Relaxed structures: RhPtNiAl3

One point defect at a time was put into RhPtNiAl3: Ni vacancy; Rh vacancy. The perfect cell has 24 atoms. Its lattice was held, and the atoms relaxed.

A neutral Ni vacancy in RhPtNiAl3 (P4mm), 24-atom cell, relaxed in r2SCAN (VASP):
{"group": "I4mm", "cell": {"a": 5.88, "c": 18.221}, "sites": [["Al", "8c", 0.2458, 0.2458, 0.4103], ["Al", "8c", 0.2461, 0.2461, 0.2605], ["Al", "8c", 0.2499, 0.2499, 0.0788], ["Ni", "2a", 0, 0, 0.8354], ["Ni", "4b", 0, 0.5, 0.3351], ["Pt", "2a", 0, 0, 0.1694], ["Pt", "2a", 0, 0, 0.6705], ["Pt", "4b", 0, 0.5, 0.1674], ["Rh", "2a", 0, 0, 0.4978], ["Rh", "2a", 0, 0, 0.9964], ["Rh", "4b", 0, 0.5, 0.4957]]}

A neutral Ni vacancy in RhPtNiAl3 (P4mm), 24-atom cell, relaxed in PBEsol (VASP):
{"group": "I4mm", "cell": {"a": 5.865, "c": 18.248}, "sites": [["Al", "8c", 0.2456, 0.2456, 0.4104], ["Al", "8c", 0.2458, 0.2458, 0.2606], ["Al", "8c", 0.25, 0.25, 0.0787], ["Ni", "2a", 0, 0, 0.8355], ["Ni", "4b", 0, 0.5, 0.3352], ["Pt", "2a", 0, 0, 0.1689], ["Pt", "2a", 0, 0, 0.6704], ["Pt", "4b", 0, 0.5, 0.1677], ["Rh", "2a", 0, 0, 0.4978], ["Rh", "2a", 0, 0, 0.9962], ["Rh", "4b", 0, 0.5, 0.4955]]}

A neutral Rh vacancy in RhPtNiAl3 (P4mm), 24-atom cell, relaxed in r2SCAN (VASP):
{"group": "I4mm", "cell": {"a": 5.88, "c": 18.221}, "sites": [["Al", "8c", 0.2445, 0.2445, 0.4136], ["Al", "8c", 0.2447, 0.2447, 0.5769], ["Al", "8c", 0.2486, 0.2486, 0.7592], ["Ni", "2a", 0, 0, 0.3322], ["Ni", "2a", 0, 0, 0.836], ["Ni", "4b", 0, 0.5, 0.3375], ["Pt", "2a", 0, 0, 0.1696], ["Pt", "2a", 0, 0, 0.6688], ["Pt", "4b", 0, 0.5, 0.166], ["Rh", "2a", 0, 0, 0.9969], ["Rh", "4b", 0, 0.5, 0.4972]]}

A neutral Rh vacancy in RhPtNiAl3 (P4mm), 24-atom cell, relaxed in PBEsol (VASP):
{"group": "I4mm", "cell": {"a": 5.865, "c": 18.248}, "sites": [["Al", "8c", 0.244, 0.244, 0.4139], ["Al", "8c", 0.2444, 0.2444, 0.5766], ["Al", "8c", 0.2486, 0.2486, 0.7592], ["Ni", "2a", 0, 0, 0.3321], ["Ni", "2a", 0, 0, 0.8362], ["Ni", "4b", 0, 0.5, 0.3379], ["Pt", "2a", 0, 0, 0.1696], ["Pt", "2a", 0, 0, 0.6691], ["Pt", "4b", 0, 0.5, 0.1655], ["Rh", "2a", 0, 0, 0.9967], ["Rh", "4b", 0, 0.5, 0.4971]]}
